Relaxed structures: InGa3Se2S2

Hydrostatic pressure was applied to InGa3Se2S2. The atoms and the lattice relaxed at each pressure.

InGa3Se2S2 (P3m1), at 1.5 GPa, relaxed in PBE+D3(BJ) (GPAW):
{"group": "P3m1", "cell": {"a": 3.721, "c": 15.524}, "sites": [["Ga", "1b", "1/3", "2/3", 0.3312], ["Ga", "1c", "2/3", "1/3", 0.6777], ["Ga", "1c", "2/3", "1/3", 0.8348], ["In", "1b", "1/3", "2/3", 0.1639], ["S", "1b", "1/3", "2/3", 0.9009], ["S", "1c", "2/3", "1/3", 0.0826], ["Se", "1b", "1/3", "2/3", 0.6], ["Se", "1c", "2/3", "1/3", 0.4089]]}

InGa3Se2S2 (P3m1), at 3 GPa, relaxed in PBE+D3(BJ) (GPAW):
{"group": "P3m1", "cell": {"a": 3.69, "c": 15.29}, "sites": [["Ga", "1b", "1/3", "2/3", 0.332], ["Ga", "1c", "2/3", "1/3", 0.677], ["Ga", "1c", "2/3", "1/3", 0.8356], ["In", "1b", "1/3", "2/3", 0.1633], ["S", "1b", "1/3", "2/3", 0.9031], ["S", "1c", "2/3", "1/3", 0.0801], ["Se", "1b", "1/3", "2/3", 0.5978], ["Se", "1c", "2/3", "1/3", 0.4113]]}

InGa3Se2S2 (P3m1), at 4.5 GPa, relaxed in PBE+D3(BJ) (GPAW):
{"group": "P3m1", "cell": {"a": 3.662, "c": 15.12}, "sites": [["Ga", "1b", "1/3", "2/3", 0.3325], ["Ga", "1c", "2/3", "1/3", 0.6766], ["Ga", "1c", "2/3", "1/3", 0.836], ["In", "1b", "1/3", "2/3", 0.1629], ["S", "1b", "1/3", "2/3", 0.9047], ["S", "1c", "2/3", "1/3", 0.0782], ["Se", "1b", "1/3", "2/3", 0.5961], ["Se", "1c", "2/3", "1/3", 0.413]]}
